Computed properties of SrAgI3Br3 (P1)

This crystal was built from SrAgBr6 (P-1) by replacing 50% of the Br by I in an ordered pattern.

PBEsol: plane-wave DFT (our DFT code), gave the structure
HSE06: hybrid DFT (our DFT code), relaxed for itself
PET-OMAD-S: machine-learned potential, relaxed for itself

Computing times, on virtual CPUs of a shared AMD EPYC server
Method | k-points | One run
PBEsol (our DFT code) | 8×5×5 | 3.6 min on 1 CPU
r2SCAN (Quantum ESPRESSO) | 8×5×5 | not given
HSE06 (our DFT code) | 7×4×4 | 3.2 min on 6 CPUs
HSE06 (VASP) | 8×4×4 | not given
PET-OMAD-S | n/a | under 1 s on 1 CPU
One run is the wall time to compute the 8-atom cell from scratch, at fixed geometry with those k-points, plus any analysis of its bands, orbitals and charges, which differs between methods. HSE06 (VASP) takes its exact exchange from every second k-point along each axis.

The cell's proportions changed by 35% as it relaxed. The formation energy's elemental references include the Br2 molecule and the I2 molecule. HSE06 tends to make a metal's bands too wide and its moments too large, so a GGA is often nearer to measurement. The density of states is a broadened average over interpolated bands, and can be 20% or more from the value at the Fermi level itself.

The crystal is triclinic (P1). Its primitive cell in POSCAR format:
SrAgI3Br3
1.0
4.5726 0.2555 -0.3658
-0.2435 7.4115 0.4539
-1.0418 -0.6142 9.4447
Br I Sr Ag
3 3 1 1
Direct
0.9298 0.7255 0.834
0.3405 0.1345 0.8325
0.5949 0.5995 0.4231
0.0562 0.3116 0.1589
0.656 0.8478 0.1827
0.4186 0.3788 0.6032
0.4809 0.507 0.9539
0.0231 0.9952 0.0116

Property | Method and value
Formation energy (eV/atom) | PBEsol gives −0.966, HSE06 gives −0.921, PET-OMAD-S gives −0.921
Volume per atom (Å³) | PBEsol gives 39.87, HSE06 gives 44.13, PET-OMAD-S gives 39.76
Bulk modulus (GPa) | PBEsol gives 10
Density of states within 0.4 eV of E_F (states/eV per atom) | PBEsol gives 0.35, HSE06 gives 0.29

It has no band gap in PBEsol, and the states at the Fermi level are mainly I p and Br p. It has none in HSE06 either. Local-orbital LDA in the program SIESTA has no result, as its relaxation didn't settle in 14 steps.

At 0 K, PBEsol finds no imaginary vibration at the zone centre, though PET-OMAD-S finds almost no stiffness against one strain.